Relaxed structures: ScIn5N6

In ScIn5N6, one N atom in 18 (site 2 of 3) was replaced by C or As. All runs used one cell of 36 atoms, in which the atoms and the lattice relaxed.

ScIn5N6 (P31m), relaxed in PBEsol (Quantum ESPRESSO):
{"group": "P31m", "cell": {"a": 6.101, "c": 5.649}, "sites": [["In", "2b", "1/3", "2/3", 0.4984], ["In", "3c", 0, 0.6685, 0.0005], ["N", "1a", 0, 0, 0.8687], ["N", "2b", "1/3", "2/3", 0.8812], ["N", "3c", 0, 0.6742, 0.3838], ["Sc", "1a", 0, 0, 0.4991]]}

ScIn5N6 (P31m), relaxed in N12 (VASP):
{"group": "P31m", "cell": {"a": 6.095, "c": 5.647}, "sites": [["In", "2b", "1/3", "2/3", 0.4986], ["In", "3c", 0, 0.6687, 0.0005], ["N", "1a", 0, 0, 0.8679], ["N", "2b", "1/3", "2/3", 0.8813], ["N", "3c", 0, 0.675, 0.3838], ["Sc", "1a", 0, 0, 0.4996]]}

C substituting for N (site 2 of 3) in ScIn5N6 (P31m), 1 in 18, spin-polarized, relaxed in r2SCAN (VASP):
36
Lattice="3.0817 5.3374 -5.7137 3.0817 -5.3374 -5.7137 -6.1061 0 -5.6827" pbc="T T T"
N 0.061 0 -16.351
Sc 0.055 0 -14.248
N -0.938 -1.727 -13.599
C 2.189 0 -13.56
N -0.938 1.727 -13.599
In -0.993 -1.762 -11.417
In 2.027 0 -11.366
In -0.993 1.762 -11.417
N 0.039 -3.538 -10.773
N 0.039 3.538 -10.773
N -3.039 -1.783 -10.717
N 3.093 -1.777 -10.716
N -3.039 1.783 -10.717
N 3.093 1.777 -10.716
N -0.006 0 -10.636
In 0.032 -3.502 -8.596
In 0.032 3.502 -8.596
In -3.042 -1.775 -8.536
In 3.093 -1.773 -8.546
Sc 0.026 0 -8.539
In -3.042 1.775 -8.536
In 3.093 1.773 -8.546
N 2.096 -3.582 -7.89
N -0.976 -1.716 -7.89
N -4.114 0 -7.88
N 2.037 0 -7.885
N -0.976 1.716 -7.89
N 2.096 3.582 -7.89
In 2.054 -3.573 -5.708
In -0.989 -1.781 -5.718
In -4.066 0 -5.694
In 2.041 0 -5.704
In -0.989 1.781 -5.718
In 2.054 3.573 -5.708
N 0.003 0 -4.959
Sc -0.013 0 -2.851

C substituting for N (site 2 of 3) in ScIn5N6 (P31m), 1 in 18, spin-polarized, relaxed in PBEsol (Quantum ESPRESSO):
36
Lattice="3.0664 5.3054 -5.6813 3.0664 -5.3054 -5.6813 -6.0673 0 -5.646" pbc="T T T"
N 0.069 0 -16.25
Sc 0.061 0 -14.16
N -0.928 -1.717 -13.518
C 2.172 0 -13.488
N -0.928 1.717 -13.518
In -0.981 -1.752 -11.348
In 2.016 0 -11.314
In -0.981 1.752 -11.348
N 0.046 -3.517 -10.708
N -3.016 -1.773 -10.65
N 3.08 -1.764 -10.658
N -3.016 1.773 -10.65
N 3.08 1.764 -10.658
N 0.046 3.517 -10.708
N 0 0 -10.568
In 0.035 -3.489 -8.54
In -3.019 -1.765 -8.482
In 3.077 -1.76 -8.499
Sc 0.032 0 -8.488
In -3.019 1.765 -8.482
In 3.077 1.76 -8.499
In 0.035 3.489 -8.54
N 2.094 -3.561 -7.845
N -0.963 -1.703 -7.845
N -4.089 0 -7.831
N 2.026 0 -7.839
N -0.963 1.703 -7.845
N 2.094 3.561 -7.845
In 2.046 -3.553 -5.676
In -0.98 -1.768 -5.685
In -4.04 0 -5.656
In 2.031 0 -5.671
In -0.98 1.768 -5.685
In 2.046 3.553 -5.676
N 0.007 0 -4.923
Sc -0.011 0 -2.833

C substituting for N (site 2 of 3) in ScIn5N6 (P31m), 1 in 18, spin-polarized, relaxed in N12 (VASP):
36
Lattice="3.0629 5.2986 -5.6779 3.0629 -5.2986 -5.6779 -6.0652 0 -5.6451" pbc="T T T"
N 0.064 0 -16.237
Sc 0.051 0 -14.155
N -0.931 -1.712 -13.511
C 2.156 0 -13.48
N -0.931 1.712 -13.511
In -0.981 -1.748 -11.341
In 2.012 0 -11.307
In -0.981 1.748 -11.341
N 0.043 -3.514 -10.701
N 3.076 -1.763 -10.653
N 3.076 1.763 -10.653
N 0.043 3.514 -10.701
N -3.016 -1.77 -10.648
N -0.001 0 -10.555
N -3.016 1.77 -10.648
In 0.032 -3.489 -8.536
In -3.017 -1.763 -8.481
In 3.072 -1.76 -8.495
Sc 0.029 0 -8.483
In -3.017 1.763 -8.481
In 3.072 1.76 -8.495
In 0.032 3.489 -8.536
N 2.092 -3.563 -7.842
N -0.961 -1.7 -7.842
N -4.092 0 -7.831
N 2.019 0 -7.837
N -0.961 1.7 -7.842
N 2.092 3.563 -7.842
In 2.045 -3.549 -5.673
In -0.981 -1.765 -5.682
In -4.042 0 -5.656
In 2.029 0 -5.669
In -0.981 1.765 -5.682
In 2.045 3.549 -5.673
N 0.007 0 -4.919
Sc -0.008 0 -2.837

As substituting for N (site 2 of 3) in ScIn5N6 (P31m), 1 in 18, relaxed in r2SCAN (VASP):
36
Lattice="3.1002 5.3655 -5.7593 3.1002 -5.3655 -5.7593 -6.2082 0 -5.7635" pbc="T T T"
N -0.05 0 -16.662
Sc -0.414 0 -14.603
N -1.04 -1.783 -13.723
As 1.947 0 -13.73
N -1.04 1.783 -13.723
In -1.026 -1.748 -11.548
In -1.026 1.748 -11.548
In 2.052 0 -11.217
N 0.027 -3.536 -10.927
N 0.027 3.536 -10.927
N -3.093 -1.794 -10.832
N -3.093 1.794 -10.832
N 3.128 -1.822 -10.746
N -0.059 0 -10.67
N 3.128 1.822 -10.746
In 0.113 -3.362 -8.761
In 0.113 3.362 -8.761
In -3.093 -1.785 -8.628
In 3.11 -1.817 -8.575
Sc 0.002 0 -8.579
In -3.093 1.785 -8.628
In 3.11 1.817 -8.575
N 2.114 -3.599 -7.969
N -1.017 -1.696 -7.955
N -4.179 0 -7.967
N -1.017 1.696 -7.955
N 2.114 3.599 -7.969
N 2.054 0 -7.946
In 2.049 -3.556 -5.798
In -0.997 -1.79 -5.78
In -0.997 1.79 -5.78
In 2.049 3.556 -5.798
In -4.14 0 -5.75
In 2.071 0 -5.73
N 0.008 0 -4.996
Sc 0.008 0 -2.862

As substituting for N (site 2 of 3) in ScIn5N6 (P31m), 1 in 18, relaxed in PBEsol (Quantum ESPRESSO):
36
Lattice="3.0803 5.3312 -5.7294 3.0803 -5.3312 -5.7294 -6.1714 0 -5.7352" pbc="T T T"
N -0.048 0 -16.578
Sc -0.45 0 -14.544
N -1.03 -1.773 -13.653
As 1.898 0 -13.664
N -1.03 1.773 -13.653
In -1.018 -1.735 -11.492
In -1.018 1.735 -11.492
In 2.037 0 -11.155
N 0.027 -3.514 -10.87
N 0.027 3.514 -10.87
N -3.073 -1.783 -10.777
N -3.073 1.783 -10.777
N 3.109 -1.811 -10.69
N 3.109 1.811 -10.69
N -0.062 0 -10.608
In 0.11 -3.341 -8.715
In 0.11 3.341 -8.715
In -3.072 -1.772 -8.586
In -3.072 1.772 -8.586
In 3.09 -1.808 -8.529
Sc 0.006 0 -8.535
In 3.09 1.808 -8.529
N 2.1 -3.582 -7.929
N -1.011 -1.68 -7.914
N -4.157 0 -7.927
N 2.041 0 -7.904
N -1.011 1.68 -7.914
N 2.1 3.582 -7.929
In 2.038 -3.532 -5.77
In -0.99 -1.777 -5.751
In -0.99 1.777 -5.751
In 2.038 3.532 -5.77
In -4.114 0 -5.72
In 2.059 0 -5.7
N 0.009 0 -4.963
Sc 0.01 0 -2.849

As substituting for N (site 2 of 3) in ScIn5N6 (P31m), 1 in 18, relaxed in N12 (VASP):
36
Lattice="3.0769 5.326 -5.7245 3.0769 -5.326 -5.7245 -6.1683 0 -5.7323" pbc="T T T"
N -0.054 0 -16.548
Sc -0.427 0 -14.518
As 1.91 0 -13.651
N -1.036 -1.765 -13.645
N -1.036 1.765 -13.645
In -1.02 -1.734 -11.483
In -1.02 1.734 -11.483
In 2.036 0 -11.155
N 0.023 -3.51 -10.858
N 0.023 3.51 -10.858
N -3.074 -1.779 -10.772
N -3.074 1.779 -10.772
N 3.104 -1.811 -10.687
N 3.104 1.811 -10.687
N -0.06 0 -10.603
In 0.107 -3.34 -8.703
In 0.107 3.34 -8.703
In -3.077 -1.771 -8.584
In -3.077 1.771 -8.584
In 3.084 -1.802 -8.53
Sc -0.001 0 -8.537
In 3.084 1.802 -8.53
N 2.102 -3.579 -7.923
N -1.013 -1.674 -7.91
N -4.162 0 -7.921
N 2.026 0 -7.899
N -1.013 1.674 -7.91
N 2.102 3.579 -7.923
In 2.039 -3.531 -5.763
In 2.039 3.531 -5.763
In -0.993 -1.772 -5.747
In -4.115 0 -5.714
In 2.053 0 -5.698
In -0.993 1.772 -5.747
N 0.007 0 -4.952
Sc 0.01 0 -2.847
